LaBiTe2F2 (P3m1)

LaBiTe2F2 was modelled from BiTeCl (P63mc) by replacing Cl by F, then making a 1 + 1 superlattice of Bi and La (0001) planes (on the ordered crystal's own axes).

Method
Structure relaxed by r2SCAN in our DFT code. Also run on that structure: G0W0@PBE (VASP). Relaxed separately: PBEsol (our DFT code) and the machine-learned potential PET-MAD-S 1.6.

Computing times, on virtual CPUs of a shared Intel Xeon (Granite Rapids) server
Method | k-points | One run
r2SCAN (our DFT code) | 7×7×2 | 75 s on 1 CPU
r2SCAN (VASP) | 7×7×2 | not given
PBEsol (our DFT code) | 7×7×2 | 29 s on 1 CPU
rSCAN (VASP) | 7×7×2 | not given
HSE06@PBE (GPAW) | 4×4×1 | not given
G0W0@PBE (VASP) | 3×3×1 | not given
PET-MAD-S 1.6 | n/a | under 1 s on 1 CPU
One run is the wall time to compute the 6-atom cell from scratch, at fixed geometry with those k-points, plus any analysis of its bands, orbitals and charges, which differs between methods.

The G0W0@PBE k-mesh misses a band edge, which was reached by a step of 0.22 eV along the r2SCAN bands. Spin-orbit coupling is left out of the properties listed below, though the crystal holds Bi and Te.

Structure
The crystal is trigonal (P3m1). Its primitive cell in extended XYZ format, in Å:
6
Lattice="4.2907 0 0 -2.1453 3.7158 0 0 0 10.3666" pbc="T T T"
F 0 0 9.949
F 0 0 4.721
Te 2.145 1.239 7.41
Te 0 2.477 2.382
La 0 2.477 9.353
Bi 2.145 1.239 4.168

La has 3 F at 2.55 and 4 Te at 3.15 to 3.40 Å; Bi has 3 F at 2.54 and 4 Te at 3.05 to 3.24 Å.

Stability
At 0 K, PBEsol finds a vibration that is very soft or unstable.

Properties
Property | r2SCAN | G0W0@PBE | PBEsol | PET-MAD-S 1.6
Band gap (eV) | 1.28 | 1.95 | 0.94 | n/a
Formation energy (eV/atom) | −1.997 | n/a | −1.788 | −2.023
Volume per atom (Å³) | 27.55 | n/a | 26.62 | 27.51
Bulk modulus (GPa) | n/a | n/a | 47 | n/a
Harmonic-mean electron mass (m_e) | 0.286 | n/a | 0.246 | n/a
Harmonic-mean hole mass (m_e) | 0.99 | n/a | 0.92 | n/a

In r2SCAN the gap is direct; the valence edge is mainly Te p.